Relaxed structures: InSe

In InSe at 1.5 GPa, every Se atom was replaced by S or Te. Each began in the structure of InSe, and the atoms and the lattice relaxed at 1.5 GPa within its symmetry.

InSe (R3m), at 1.5 GPa, relaxed in PBE+D3(BJ) (GPAW):
{"group": "R3m", "cell": {"a": 3.979, "c": 24.257}, "sites": [["In", "3a", 0, 0, 0.0007], ["In", "3a", 0, 0, 0.887], ["Se", "3a", 0, 0, 0.167], ["Se", "3a", 0, 0, 0.3875]]}

InS (R3m), at 1.5 GPa, relaxed in PBE+D3(BJ) (GPAW):
{"group": "R3m", "cell": {"a": 3.834, "c": 23.44}, "sites": [["In", "3a", 0, 0, 0.0028], ["In", "3a", 0, 0, 0.885], ["S", "3a", 0, 0, 0.1675], ["S", "3a", 0, 0, 0.387]]}

InTe (R3m), at 1.5 GPa, relaxed in PBE+D3(BJ) (GPAW):
{"group": "R3m", "cell": {"a": 4.246, "c": 25.381}, "sites": [["In", "3a", 0, 0, 0.8896], ["In", "3a", 0, 0, 0.9979], ["Te", "3a", 0, 0, 0.1676], ["Te", "3a", 0, 0, 0.3871]]}
